Relaxed structures: MnIn2SnO6

One point defect at a time was put into MnIn2SnO6: In vacancy; Cu interstitial. The perfect cell has 30 atoms. Its lattice was held, and the atoms relaxed.

MnIn2SnO6 (R-3), spin-polarized, not the ground state, relaxed in r2SCAN:
{"group": "R-3", "cell": {"a": 5.496, "c": 14.85}, "sites": [["In", "6c", 0, 0, 0.2024], ["Mn", "3a", 0, 0, 0], ["O", "18f", 0.0115, 0.376, 0.7607], ["Sn", "3b", 0, 0, 0.5]]}

MnIn2SnO6 (R-3), spin-polarized, not the ground state, relaxed in PBEsol:
{"group": "R-3", "cell": {"a": 5.5, "c": 14.581}, "sites": [["In", "6c", 0, 0, 0.2051], ["Mn", "3a", 0, 0, 0], ["O", "18f", 0.0147, 0.3794, 0.7587], ["Sn", "3b", 0, 0, 0.5]]}

A neutral In vacancy in MnIn2SnO6 (R-3), 30-atom cell, spin-polarized, not the ground state, relaxed in r2SCAN:
29
Lattice="-5.4958 0 0 2.7479 -4.7595 0 0 0 14.8496" pbc="T T T"
O -1.995 -3.361 1.176
O -1.534 -0.241 1.155
O -4.413 -1.48 1.275
In 0.085 -3.278 1.694
Sn -2.656 -1.701 2.328
In -5.386 -0.108 2.768
O 1.79 -3.148 3.43
O -0.87 -1.908 3.373
O -3.327 -0.006 3.37
Mn 0.108 -3.244 4.917
O 0.986 -4.516 6.528
O 0.71 -1.632 6.535
O -1.641 -3.337 6.554
In -2.729 -1.579 7.077
Sn -2.738 -4.744 7.654
In 0.006 -3.145 8.143
O -3.426 -3.028 8.702
O -1.132 -1.411 8.698
O -3.668 -0.246 8.718
Mn -2.836 -1.515 10.173
O -4.339 -1.832 11.113
O -1.85 -2.644 11.24
O -2.384 -0.081 11.222
Sn -0.102 -3.078 12.274
In -2.865 -1.514 12.971
O -1.181 -4.515 13.542
O -0.798 -1.481 13.537
O 1.524 -3.213 13.555
Mn 2.67 -4.722 14.473

A neutral In vacancy in MnIn2SnO6 (R-3), 30-atom cell, spin-polarized, not the ground state, relaxed in PBEsol:
29
Lattice="-5.5005 0 0 2.7502 -4.7635 0 0 0 14.5811" pbc="T T T"
O -2.023 -3.364 1.143
O -1.546 -0.234 1.137
O -4.445 -1.457 1.239
In 0.064 -3.271 1.625
Sn -2.681 -1.692 2.305
In -5.414 -0.099 2.761
O -0.6 -4.748 3.347
O -0.883 -1.915 3.35
O 1.758 -3.141 3.406
Mn 0.084 -3.237 4.82
O 0.979 -4.516 6.361
O -1.633 -3.34 6.381
O 0.7 -1.649 6.366
In -2.735 -1.584 6.901
Sn -2.742 -4.751 7.491
In 0.005 -3.152 7.994
O -3.426 -3.025 8.54
O -1.146 -1.42 8.542
O -3.665 -0.255 8.55
Mn -2.815 -1.525 9.973
O -4.317 -1.825 10.924
O -1.843 -2.664 11.035
O -2.345 -0.092 11.008
Sn -0.078 -3.092 12.051
In -2.845 -1.522 12.763
O -1.163 -4.523 13.332
O -0.767 -1.471 13.324
O 1.561 -3.244 13.354
Mn 2.683 -4.72 14.229

A neutral Cu interstitial in MnIn2SnO6 (R-3), 30-atom cell, spin-polarized, not the ground state, relaxed in r2SCAN:
{"group": "P-1", "cell": {"a": 5.496, "b": 5.496, "c": 14.85, "alpha": 90.0, "beta": 90.0, "gamma": 120.0}, "sites": [["Cu", "1b", 0, 0, 0.5], ["In", "2i", 0.1656, 0.3328, 0.961], ["In", "2i", 0.1888, 0.3509, 0.3582], ["In", "2i", 0.494, 0.9936, 0.7127], ["Mn", "1f", 0.5, 0, 0.5], ["Mn", "2i", 0.171, 0.334, 0.1597], ["O", "2i", 0.1103, 0.6338, 0.7461], ["O", "2i", 0.1402, 0.0172, 0.2541], ["O", "2i", 0.1552, 0.9566, 0.928], ["O", "2i", 0.1916, 0.7212, 0.3997], ["O", "2i", 0.1998, 0.6563, 0.0725], ["O", "2i", 0.2075, 0.0344, 0.6001], ["O", "2i", 0.4531, 0.6769, 0.601], ["O", "2i", 0.4591, 0.3016, 0.0725], ["O", "2i", 0.4989, 0.3688, 0.7465], ["Sn", "1d", 0.5, 0, 0], ["Sn", "2i", 0.1559, 0.3345, 0.6768]]}

A neutral Cu interstitial in MnIn2SnO6 (R-3), 30-atom cell, spin-polarized, not the ground state, relaxed in PBEsol:
{"group": "P-1", "cell": {"a": 5.5, "b": 5.5, "c": 14.581, "alpha": 90.0, "beta": 90.0, "gamma": 120.0}, "sites": [["Cu", "1b", 0, 0, 0.5], ["In", "2i", 0.0066, 0.5029, 0.2849], ["In", "2i", 0.3327, 0.1671, 0.9585], ["In", "2i", 0.3522, 0.164, 0.359], ["Mn", "1g", 0, 0.5, 0.5], ["Mn", "2i", 0.3342, 0.1637, 0.1591], ["O", "2i", 0.0191, 0.8804, 0.2516], ["O", "2i", 0.034, 0.8213, 0.5998], ["O", "2i", 0.045, 0.1983, 0.0736], ["O", "2i", 0.2775, 0.4694, 0.5991], ["O", "2i", 0.302, 0.8442, 0.0743], ["O", "2i", 0.3207, 0.7763, 0.4001], ["O", "2i", 0.3455, 0.5449, 0.9258], ["O", "2i", 0.3653, 0.4759, 0.2512], ["O", "2i", 0.37, 0.8673, 0.7492], ["Sn", "1c", 0, 0.5, 0], ["Sn", "2i", 0.3349, 0.1772, 0.6775]]}
